Relaxed structures: HfZr4O10

The amount of Y in HfZr4O10 was varied, by putting it in place of one Zr atom (site 1 of 2) in cells of 30 and 15 atoms. In each cell the atoms and the lattice relaxed.

Y substituting for Zr (site 1 of 2) in HfZr4O10 (I4/mmm), 12.5% Y, relaxed in PBEsol (VASP):
{"group": "Amm2", "cell": {"a": 5.081, "b": 5.078, "c": 25.48}, "sites": [["Hf", "2a", 0, 0, 0.4999], ["Hf", "2b", 0.5, 0, 0.0001], ["O", "8f", 0.2435, 0.2435, 0.2479], ["O", "8f", 0.2435, 0.2435, 0.3524], ["O", "8f", 0.2498, 0.25, 0.5494], ["O", "8f", 0.2505, 0.2496, 0.6487], ["O", "8f", 0.2505, 0.2495, 0.9517], ["Y", "2b", 0.5, 0, 0.8001], ["Zr", "2a", 0, 0, 0.0999], ["Zr", "2a", 0, 0, 0.3], ["Zr", "2a", 0, 0, 0.7003], ["Zr", "2a", 0, 0, 0.8999], ["Zr", "2b", 0.5, 0, 0.2003], ["Zr", "2b", 0.5, 0, 0.3999], ["Zr", "2b", 0.5, 0, 0.5997]]}

Y substituting for Zr (site 1 of 2) in HfZr4O10 (I4/mmm), 25% Y, spin-polarized, relaxed in PBEsol (VASP):
15
Lattice="0 -3.5989 0 -3.5989 0 0 1.7995 -1.7995 -12.9113" pbc="T T T"
O -1.799 -3.599 -11.706
O 0 -1.799 -11.706
Zr -1.799 -1.799 -10.364
O -1.799 -3.599 -9.179
O 0 -1.799 -9.179
Y 0 -3.599 -7.754
O -1.799 -3.599 -6.321
O 0 -1.799 -6.321
Zr -1.799 -1.799 -5.129
O -1.799 -3.599 -3.798
O 0 -1.799 -3.798
Zr 0 -3.599 -2.564
O -1.799 -3.599 -1.275
O 0 -1.799 -1.275
Hf -1.799 -1.799 -0.012
